Relaxed structures: NaSrCuF6

One point defect at a time was put into NaSrCuF6: Na interstitial; Ar interstitial. The perfect cell has 27 atoms. Its lattice was held, and the atoms relaxed.

NaSrCuF6 (P312), spin-polarized, relaxed in r2SCAN+D4:
{"group": "P312", "cell": {"a": 5.426, "c": 5.043}, "sites": [["Cu", "1e", "2/3", "1/3", 0], ["F", "6l", 0.3794, 0.0491, 0.785], ["Na", "1a", 0, 0, 0], ["Sr", "1d", "1/3", "2/3", 0.5]]}

A neutral Na interstitial in NaSrCuF6 (P312), 27-atom cell, spin-polarized, relaxed in r2SCAN:
{"group": "R3", "cell": {"a": 9.416, "c": 15.193}, "sites": [["Cu", "3a", 0, 0, 0.335], ["Cu", "3a", 0, 0, 0.6534], ["Cu", "3a", 0, 0, 0.9752], ["F", "9b", 0.0657, 0.1893, 0.4063], ["F", "9b", 0.0663, 0.8756, 0.0546], ["F", "9b", 0.0942, 0.1929, 0.7238], ["F", "9b", 0.186, 0.0544, 0.9022], ["F", "9b", 0.1907, 0.1194, 0.2552], ["F", "9b", 0.1937, 0.0941, 0.5837], ["Na", "3a", 0, 0, 0.1547], ["Na", "9b", 0.0085, 0.3342, 0.9893], ["Sr", "9b", 0.028, 0.6902, 0.4899]]}

A neutral Na interstitial in NaSrCuF6 (P312), 27-atom cell, spin-polarized, relaxed in PBEsol:
{"group": "R3", "cell": {"a": 9.438, "c": 15.156}, "sites": [["Cu", "3a", 0, 0, 0.0248], ["Cu", "3a", 0, 0, 0.3449], ["Cu", "3a", 0, 0, 0.6658], ["F", "9b", 0.0658, 0.1895, 0.0968], ["F", "9b", 0.069, 0.8775, 0.7455], ["F", "9b", 0.0959, 0.1938, 0.4157], ["F", "9b", 0.1887, 0.0631, 0.5934], ["F", "9b", 0.1916, 0.1213, 0.945], ["F", "9b", 0.1939, 0.0955, 0.2742], ["Na", "3a", 0, 0, 0.8452], ["Na", "9b", 0.0071, 0.3335, 0.6789], ["Sr", "9b", 0.025, 0.6908, 0.179]]}

A neutral Na interstitial in NaSrCuF6 (P312), 27-atom cell, spin-polarized, relaxed in r2SCAN+D4:
{"group": "R3", "cell": {"a": 9.399, "c": 15.13}, "sites": [["Cu", "3a", 0, 0, 0.0284], ["Cu", "3a", 0, 0, 0.3376], ["Cu", "3a", 0, 0, 0.6661], ["F", "9b", 0.0515, 0.8625, 0.7451], ["F", "9b", 0.0831, 0.1944, 0.0971], ["F", "9b", 0.0958, 0.9038, 0.4091], ["F", "9b", 0.1755, 0.0248, 0.5888], ["F", "9b", 0.1891, 0.1119, 0.9477], ["F", "9b", 0.196, 0.094, 0.2695], ["Na", "3a", 0, 0, 0.8455], ["Na", "9b", 0.011, 0.3368, 0.6844], ["Sr", "9b", 0.0399, 0.6833, 0.1879]]}

A neutral Ar interstitial in NaSrCuF6 (P312), 27-atom cell, spin-polarized, relaxed in r2SCAN:
28
Lattice="-2.7181 -4.7079 5.0644 5.4363 0 5.0644 -2.7181 4.7079 5.0644" pbc="T T T"
F -0.865 -1.822 4.024
F -1.363 0.874 4.037
F 2.755 -0.165 4.189
Na 0.496 -0.237 4.621
Cu -0.014 -3.153 5.073
Cu 2.768 1.491 5.09
F -3.031 0.103 6.089
F -1.53 2.631 6.071
F -1.538 -3.127 6.201
F 0.967 -1.937 6.154
F 1.448 0.854 6.297
F 3.974 0.776 6.409
Sr 0.463 2.837 7.505
Sr -3.239 -1.876 7.607
Ar -0.698 -0.412 7.607
Sr 2.694 -1.027 7.709
F 2.664 3.044 8.804
F 1.469 0.817 8.918
F -3.474 0.223 9.011
F -1.422 -2.687 9.126
F 1.517 -2.649 9.141
F -1.188 1.793 9.056
Na -5.353 0.035 10.145
Cu 2.681 1.642 10.123
Na 0.047 0.54 10.594
F 1.241 2.459 11.024
F 0.081 -1.626 11.177
F -2.008 0.151 11.187

A neutral Ar interstitial in NaSrCuF6 (P312), 27-atom cell, spin-polarized, relaxed in r2SCAN+D4:
28
Lattice="-2.7132 -4.6995 5.0432 5.4265 0 5.0432 -2.7132 4.6995 5.0432" pbc="T T T"
F -0.869 -1.818 4.009
F -1.356 0.872 4.027
F 2.755 -0.171 4.169
Na 0.503 -0.242 4.59
Cu -0.016 -3.149 5.052
Cu 2.766 1.486 5.066
F -1.531 2.639 6.049
F 0.967 -1.937 6.134
F -3.028 0.106 6.071
F -1.537 -3.126 6.181
F 1.444 0.85 6.268
F 3.967 0.774 6.388
Sr 0.464 2.829 7.469
Sr -3.232 -1.873 7.575
Ar -0.696 -0.41 7.575
Sr 2.687 -1.023 7.68
F 2.659 3.039 8.762
F 1.463 0.815 8.882
F -3.472 0.223 8.968
F -1.188 1.795 9.014
F -1.417 -2.686 9.08
F 1.525 -2.655 9.1
Na -5.348 0.036 10.099
Cu 2.676 1.643 10.084
Na 0.046 0.547 10.561
F 1.236 2.461 10.981
F 0.083 -1.621 11.123
F -2.004 0.146 11.139
